HNiTe2 (Pmn21)

HNiTe2 was modelled from HRhS2 (Pmn21) by replacing Rh by Ni, then replacing S by Te. Relaxed with rev-vdW-DF2 (Quantum ESPRESSO) in place of rev-vdW-DF2 (VASP), this cell has proportions that differ by 4%, so its geometry is uncertain.

r2SCAN+rVV10: meta-GGA DFT (VASP), gave the structure
HSE06: hybrid DFT (VASP), at the r2SCAN+rVV10 geometry
rev-vdW-DF2: plane-wave DFT (VASP), relaxed for itself
LAK: meta-GGA DFT (VASP), at the r2SCAN+rVV10 geometry

Computing times, on virtual CPUs of a shared Intel Xeon server
Method | k-points | One run
r2SCAN+rVV10 (VASP) | 10×4×7 | not given
rev-vdW-DF2 (VASP) | 10×4×7 | not given
LAK (VASP) | 10×4×7 | not given
HSE06 (VASP) | 8×4×6 | not given
HSE12 (VASP) | 8×4×6 | not given
PBEsol+DMFT (w2dynamics) | 10×6×4 | 7.3 min on 8 CPUs
One run is the wall time to compute the 8-atom cell from scratch, at fixed geometry with those k-points, plus any analysis of its bands, orbitals and charges, which differs between methods. HSE06 (VASP) takes its exact exchange from every second k-point along each axis. HSE12 (VASP) takes its exact exchange from every second k-point along each axis. DMFT's k-points and times are for primitive cells, which can have fewer atoms, and one run covers its bands and all the iterations of its loop.

The properties listed below are for a state with no moment on Ni. Optical values are for the mean permittivity over polarisations, from direct transitions, broadened by 0.1 eV or more, and lack excitons, local fields and phonons. They have a k-mesh of their own (16×6×10), which can leave them a few per cent off. Free electrons have Gaussian fillings of 0.2 eV here, and an assumed damping of 0.1 eV. In tests on known metals, the reflectance of orange or red light was typically 5 points off, but up to 30 in coloured ones such as copper and gold. In tests on known crystals, the index and extinction at 193 nm were typically 0.1 off, and at times 0.6. HSE06 tends to make a metal's bands too wide and its moments too large, so a GGA is often nearer to measurement. The density of states is a broadened average over interpolated bands, and can be 20% or more from the value at the Fermi level itself.

The crystal is orthorhombic (Pmn21). Its primitive cell in extended XYZ format, in Å:
8
Lattice="0 3.7802 0 0 0 8.1302 5.4106 0 0" pbc="T T T"
H 4.251 0 4.996
H 1.545 1.89 3.134
Te 2.658 0 0.665
Te 5.363 1.89 7.465
Te 2.616 0 5.392
Te 5.322 1.89 2.738
Ni 5.383 0 1.03
Ni 2.678 1.89 7.1

Property | r2SCAN+rVV10 | HSE06 | rev-vdW-DF2 | LAK
Formation energy (eV/atom) | −0.034 | n/a | −0.001 | n/a
Volume per atom (Å³) | 20.79 | n/a | 20.38 | n/a
Reflectance at 589 nm (%) | 47.3 | n/a | 48.8 | 43.0
Refractive index at 589 nm | 2.42 | n/a | 2.04 | 2.56
Extinction coefficient at 193 nm | 1.51 | n/a | 1.69 | 1.42
Density of states at E_F (states/eV per atom) | 0.29 | 0.14 | 0.35 | 0.26

It has no band gap in r2SCAN+rVV10, and the states at the Fermi level are mainly Ni d and Te p. It has none in HSE06 or HSE12 either. In Quantum ESPRESSO, rev-vdW-DF2 gives a volume per atom of 20.86 Å³ (while in VASP it gives 20.38 Å³). Dynamical mean-field theory (PBEsol+DMFT in w2dynamics; U = 8.9 eV and J = 0.93 eV on Ni d; a static U of 2 eV on Te p) describes the paramagnet at 600 K. Such results depend on U and J, and some true Mott insulators stay metals. The paramagnet is a Fermi liquid. It has a mass enhancement of 1.1 and no large unscreened d moment.